Relaxed structures: CaAuBi

One point defect at a time was put into CaAuBi: Ca-on-Au antisite; Bi vacancy; Au-on-Bi antisite. The perfect cell has 24 atoms. Its lattice was held, and the atoms relaxed.

CaAuBi (R-3m), relaxed in r2SCAN (VASP):
{"group": "R-3m", "cell": {"a": 4.829, "c": 25.351}, "sites": [["Au", "6c", 0, 0, 0.1139], ["Bi", "6c", 0, 0, 0.2506], ["Ca", "3a", 0, 0, 0], ["Ca", "3b", 0, 0, 0.5]]}

CaAuBi (R-3m), relaxed in PBEsol (GPAW):
{"group": "R-3m", "cell": {"a": 4.81, "c": 24.578}, "sites": [["Au", "6c", 0, 0, 0.1176], ["Bi", "6c", 0, 0, 0.2509], ["Ca", "3a", 0, 0, 0], ["Ca", "3b", 0, 0, 0.5]]}

A neutral Ca-on-Au antisite in CaAuBi (R-3m), 24-atom cell, relaxed in r2SCAN (VASP):
{"group": "R3m", "cell": {"a": 9.658, "c": 25.351}, "sites": [["Au", "3a", 0, 0, 0.0982], ["Au", "9b", 0.0003, 0.5001, 0.8927], ["Au", "9b", 0.1761, 0.3522, 0.4589], ["Bi", "3a", 0, 0, 0.2558], ["Bi", "3a", 0, 0, 0.7372], ["Bi", "9b", 0.169, 0.3379, 0.5828], ["Bi", "9b", 0.1723, 0.3447, 0.0822], ["Ca", "3a", 0, 0, 0.5039], ["Ca", "3a", 0, 0, 0.8578], ["Ca", "3a", 0, 0, 0.9901], ["Ca", "9b", 0.0108, 0.5054, 0.0061], ["Ca", "9b", 0.1886, 0.3771, 0.8296]]}

A neutral Ca-on-Au antisite in CaAuBi (R-3m), 24-atom cell, relaxed in PBEsol (GPAW):
{"group": "R3m", "cell": {"a": 9.621, "c": 24.578}, "sites": [["Au", "3a", 0, 0, 0.8962], ["Au", "9b", 0.0003, 0.5001, 0.1127], ["Au", "9b", 0.0173, 0.5087, 0.874], ["Bi", "3a", 0, 0, 0.2627], ["Bi", "3a", 0, 0, 0.7459], ["Bi", "9b", 0.002, 0.501, 0.7479], ["Bi", "9b", 0.0113, 0.5057, 0.2505], ["Ca", "3a", 0, 0, 0.0066], ["Ca", "3a", 0, 0, 0.1389], ["Ca", "3a", 0, 0, 0.4964], ["Ca", "9b", 0.0349, 0.5175, 0.5036], ["Ca", "9b", 0.172, 0.344, 0.3292]]}

A neutral Bi vacancy in CaAuBi (R-3m), 24-atom cell, relaxed in r2SCAN (VASP):
{"group": "R3m", "cell": {"a": 9.658, "c": 25.351}, "sites": [["Au", "3a", 0, 0, 0.0982], ["Au", "3a", 0, 0, 0.8386], ["Au", "9b", 0.1716, 0.3432, 0.2277], ["Au", "9b", 0.1779, 0.3558, 0.4563], ["Bi", "3a", 0, 0, 0.2538], ["Bi", "9b", 0.1697, 0.3395, 0.0847], ["Bi", "9b", 0.1728, 0.3456, 0.5812], ["Ca", "3a", 0, 0, 0.5027], ["Ca", "3a", 0, 0, 0.9852], ["Ca", "9b", 0.0254, 0.5127, 0.0074], ["Ca", "9b", 0.1803, 0.3606, 0.8336]]}

A neutral Bi vacancy in CaAuBi (R-3m), 24-atom cell, relaxed in PBEsol (GPAW):
{"group": "R3m", "cell": {"a": 9.621, "c": 24.578}, "sites": [["Au", "3a", 0, 0, 0.1554], ["Au", "3a", 0, 0, 0.8989], ["Au", "9b", 0.0068, 0.5034, 0.1107], ["Au", "9b", 0.0196, 0.5098, 0.8753], ["Bi", "3a", 0, 0, 0.7469], ["Bi", "9b", 0.0061, 0.5031, 0.2485], ["Bi", "9b", 0.0085, 0.5042, 0.7501], ["Ca", "3a", 0, 0, 0.0142], ["Ca", "3a", 0, 0, 0.498], ["Ca", "9b", 0.0224, 0.5112, 0.5001], ["Ca", "9b", 0.1767, 0.3534, 0.3272]]}

A neutral Au-on-Bi antisite in CaAuBi (R-3m), 24-atom cell, relaxed in r2SCAN (VASP):
{"group": "R3m", "cell": {"a": 9.658, "c": 25.351}, "sites": [["Au", "3a", 0, 0, 0.1118], ["Au", "3a", 0, 0, 0.7703], ["Au", "3a", 0, 0, 0.8865], ["Au", "9b", 0.1669, 0.3338, 0.2181], ["Au", "9b", 0.168, 0.3361, 0.4459], ["Bi", "3a", 0, 0, 0.2487], ["Bi", "9b", 0.0003, 0.5002, 0.7498], ["Bi", "9b", 0.0011, 0.5006, 0.25], ["Ca", "3a", 0, 0, 0.4987], ["Ca", "3a", 0, 0, 0.9998], ["Ca", "9b", 0.0022, 0.5011, 0.4981], ["Ca", "9b", 0.0074, 0.5037, 0.9995]]}

A neutral Au-on-Bi antisite in CaAuBi (R-3m), 24-atom cell, relaxed in PBEsol (GPAW):
{"group": "R3m", "cell": {"a": 9.621, "c": 24.578}, "sites": [["Au", "3a", 0, 0, 0.118], ["Au", "3a", 0, 0, 0.2381], ["Au", "3a", 0, 0, 0.8843], ["Au", "9b", 0.1669, 0.3338, 0.2152], ["Au", "9b", 0.1689, 0.3377, 0.4503], ["Bi", "3a", 0, 0, 0.7481], ["Bi", "9b", 0.1667, 0.3334, 0.5849], ["Bi", "9b", 0.1669, 0.3339, 0.085], ["Ca", "3a", 0, 0, 0.0003], ["Ca", "3a", 0, 0, 0.5007], ["Ca", "9b", 0.016, 0.508, 0.9983], ["Ca", "9b", 0.1671, 0.3342, 0.8364]]}
